Relaxed structures: In2GaP3

In In2GaP3, one P atom in 15 (next to 4 In) was replaced by O or S. All runs used one cell of 30 atoms, in which the atoms and the lattice relaxed.

In2GaP3 (I-4m2), relaxed in MS2 (GPAW):
{"group": "I-4m2", "cell": {"a": 4.063, "c": 17.369}, "sites": [["Ga", "2b", 0, 0, 0.5], ["In", "4e", 0, 0, 0.1628], ["P", "2d", 0, 0.5, 0.75], ["P", "4f", 0, 0.5, 0.0752]]}

O substituting for P (next to 4 In) in In2GaP3 (I-4m2), 1 in 15, relaxed in PBEsol (VASP):
{"group": "I-4", "cell": {"a": 8.944, "c": 17.201}, "sites": [["Ga", "2b", 0, 0, 0.5], ["Ga", "8g", 0.1037, 0.2985, 0.9986], ["In", "4e", 0, 0, 0.1631], ["In", "8g", 0.0902, 0.3224, 0.3312], ["In", "8g", 0.0937, 0.2958, 0.6625], ["O", "2c", 0, 0.5, 0.25], ["P", "4f", 0, 0.5, 0.5747], ["P", "8g", 0.0958, 0.7961, 0.0759], ["P", "8g", 0.0964, 0.7968, 0.4241], ["P", "8g", 0.1121, 0.8017, 0.7501]]}

S substituting for P (next to 4 In) in In2GaP3 (I-4m2), 1 in 15, relaxed in PBEsol (VASP):
{"group": "I-4", "cell": {"a": 9.074, "c": 17.304}, "sites": [["Ga", "2b", 0, 0, 0.5], ["Ga", "8g", 0.0995, 0.3004, 0.9992], ["In", "4e", 0, 0, 0.1628], ["In", "8g", 0.0982, 0.2991, 0.6625], ["In", "8g", 0.1025, 0.295, 0.3408], ["P", "4f", 0, 0.5, 0.5748], ["P", "8g", 0.0985, 0.8011, 0.0739], ["P", "8g", 0.1016, 0.7995, 0.4263], ["P", "8g", 0.1021, 0.8, 0.7506], ["S", "2c", 0, 0.5, 0.25]]}

S substituting for P (next to 4 In) in In2GaP3 (I-4m2), 1 in 15, relaxed in MS2 (GPAW):
{"group": "I-4", "cell": {"a": 9.121, "c": 17.382}, "sites": [["Ga", "2b", 0, 0, 0.5], ["Ga", "8g", 0.0993, 0.3004, 0.9992], ["In", "4e", 0, 0, 0.163], ["In", "8g", 0.0986, 0.2991, 0.6629], ["In", "8g", 0.1024, 0.295, 0.3404], ["P", "4f", 0, 0.5, 0.5758], ["P", "8g", 0.099, 0.801, 0.0748], ["P", "8g", 0.1015, 0.7993, 0.4254], ["P", "8g", 0.1018, 0.8002, 0.7505], ["S", "2c", 0, 0.5, 0.25]]}
